Relaxed structures: Ba2LaSbO6

In Ba2LaSbO6, one Sb atom in 4 was replaced by Ge or Bi. All runs used one cell of 40 atoms, in which the atoms and the lattice relaxed.

Ba2LaSbO6 (C2/m), relaxed in r2SCAN+rVV10:
{"group": "C2/m", "cell": {"a": 10.518, "b": 6.071, "c": 6.136, "beta": 125.26}, "sites": [["Ba", "4i", 0.2481, 0, 0.7443], ["La", "2a", 0, 0, 0], ["O", "4i", 0.2281, 0.5, 0.7873], ["O", "8j", 0.0317, 0.2686, 0.305], ["Sb", "2d", 0, 0.5, 0.5]]}

Ge substituting for Sb in Ba2LaSbO6 (C2/m), 1 in 4, spin-polarized, relaxed in r2SCAN:
{"group": "C2/m", "cell": {"a": 12.264, "b": 12.125, "c": 10.505, "beta": 125.16}, "sites": [["Ba", "4i", 0.1213, 0.5, 0.254], ["Ba", "4i", 0.1263, 0, 0.2503], ["Ba", "8j", 0.1197, 0.255, 0.7431], ["Ge", "2d", 0, 0.5, 0.5], ["La", "4f", 0.25, 0.25, 0.5], ["La", "4i", 0.2493, 0, 0.9968], ["O", "4i", 0.1301, 0.5, 0.7206], ["O", "4i", 0.1451, 0, 0.7272], ["O", "8j", 0.0966, 0.3657, 0.9666], ["O", "8j", 0.0966, 0.1158, 0.4664], ["O", "8j", 0.0992, 0.1339, 0.9716], ["O", "8j", 0.1001, 0.3879, 0.4788], ["O", "8j", 0.1422, 0.2508, 0.2286], ["Sb", "2c", 0, 0, 0.5], ["Sb", "4g", 0, 0.2502, 0]]}

Ge substituting for Sb in Ba2LaSbO6 (C2/m), 1 in 4, spin-polarized, relaxed in PBEsol:
{"group": "C2/m", "cell": {"a": 12.209, "b": 12.048, "c": 10.434, "beta": 125.1}, "sites": [["Ba", "4i", 0.1195, 0.5, 0.2541], ["Ba", "4i", 0.1272, 0, 0.2495], ["Ba", "8j", 0.1186, 0.2558, 0.7425], ["Ge", "2d", 0, 0.5, 0.5], ["La", "4f", 0.25, 0.25, 0.5], ["La", "4i", 0.2492, 0, 0.9965], ["O", "4i", 0.1337, 0.5, 0.7231], ["O", "4i", 0.1502, 0, 0.7277], ["O", "8j", 0.0945, 0.1168, 0.4612], ["O", "8j", 0.0945, 0.3666, 0.9615], ["O", "8j", 0.0972, 0.1328, 0.9669], ["O", "8j", 0.0995, 0.3868, 0.4761], ["O", "8j", 0.1467, 0.2508, 0.2297], ["Sb", "2c", 0, 0, 0.5], ["Sb", "4g", 0, 0.2502, 0]]}

Ge substituting for Sb in Ba2LaSbO6 (C2/m), 1 in 4, spin-polarized, relaxed in r2SCAN+rVV10:
{"group": "C2/m", "cell": {"a": 12.231, "b": 12.079, "c": 10.469, "beta": 125.19}, "sites": [["Ba", "4i", 0.1214, 0.5, 0.254], ["Ba", "4i", 0.1267, 0, 0.2503], ["Ba", "8j", 0.1198, 0.2548, 0.7433], ["Ge", "2d", 0, 0.5, 0.5], ["La", "4f", 0.25, 0.25, 0.5], ["La", "4i", 0.2493, 0, 0.9971], ["O", "4i", 0.1306, 0.5, 0.7208], ["O", "4i", 0.1459, 0, 0.7273], ["O", "8j", 0.0963, 0.1159, 0.4657], ["O", "8j", 0.0964, 0.3658, 0.966], ["O", "8j", 0.0988, 0.1338, 0.9709], ["O", "8j", 0.1, 0.3878, 0.4785], ["O", "8j", 0.1429, 0.2508, 0.2287], ["Sb", "2c", 0, 0, 0.5], ["Sb", "4g", 0, 0.2503, 0]]}

Bi substituting for Sb in Ba2LaSbO6 (C2/m), 1 in 4, relaxed in r2SCAN:
{"group": "C2/m", "cell": {"a": 12.366, "b": 12.243, "c": 10.595, "beta": 125.21}, "sites": [["Ba", "4i", 0.1161, 0, 0.2459], ["Ba", "4i", 0.1238, 0.5, 0.245], ["Ba", "8j", 0.123, 0.2474, 0.7505], ["Bi", "2d", 0, 0.5, 0.5], ["La", "4f", 0.25, 0.25, 0.5], ["La", "4i", 0.2499, 0.5, 0.9992], ["O", "4i", 0.1406, 0, 0.7284], ["O", "4i", 0.1576, 0.5, 0.7353], ["O", "8j", 0.0944, 0.3801, 0.4555], ["O", "8j", 0.0968, 0.1349, 0.9666], ["O", "8j", 0.0978, 0.3657, 0.9694], ["O", "8j", 0.0986, 0.1152, 0.4709], ["O", "8j", 0.1436, 0.249, 0.2269], ["Sb", "2c", 0, 0, 0.5], ["Sb", "4g", 0, 0.2498, 0]]}

Bi substituting for Sb in Ba2LaSbO6 (C2/m), 1 in 4, relaxed in PBEsol:
{"group": "C2/m", "cell": {"a": 12.307, "b": 12.165, "c": 10.519, "beta": 125.13}, "sites": [["Ba", "4i", 0.115, 0, 0.2456], ["Ba", "4i", 0.1224, 0.5, 0.2441], ["Ba", "8j", 0.1221, 0.2472, 0.7502], ["Bi", "2d", 0, 0.5, 0.5], ["La", "4f", 0.25, 0.25, 0.5], ["La", "4i", 0.2497, 0.5, 0.9989], ["O", "4i", 0.1446, 0, 0.7297], ["O", "4i", 0.1612, 0.5, 0.7361], ["O", "8j", 0.0926, 0.3792, 0.4511], ["O", "8j", 0.0955, 0.1339, 0.9628], ["O", "8j", 0.0966, 0.3668, 0.9657], ["O", "8j", 0.097, 0.1163, 0.4666], ["O", "8j", 0.1473, 0.2491, 0.2282], ["Sb", "2c", 0, 0, 0.5], ["Sb", "4g", 0, 0.2499, 0]]}

Bi substituting for Sb in Ba2LaSbO6 (C2/m), 1 in 4, relaxed in r2SCAN+rVV10:
{"group": "C2/m", "cell": {"a": 12.333, "b": 12.192, "c": 10.556, "beta": 125.24}, "sites": [["Ba", "4i", 0.116, 0, 0.246], ["Ba", "4i", 0.1239, 0.5, 0.245], ["Ba", "8j", 0.1232, 0.2475, 0.7505], ["Bi", "2d", 0, 0.5, 0.5], ["La", "4f", 0.25, 0.25, 0.5], ["La", "4i", 0.2498, 0.5, 0.9991], ["O", "4i", 0.1411, 0, 0.7286], ["O", "4i", 0.1584, 0.5, 0.7352], ["O", "8j", 0.0938, 0.38, 0.4545], ["O", "8j", 0.0967, 0.1348, 0.9663], ["O", "8j", 0.0975, 0.3659, 0.9689], ["O", "8j", 0.0984, 0.1154, 0.4706], ["O", "8j", 0.1442, 0.249, 0.2271], ["Sb", "2c", 0, 0, 0.5], ["Sb", "4g", 0, 0.2498, 0]]}
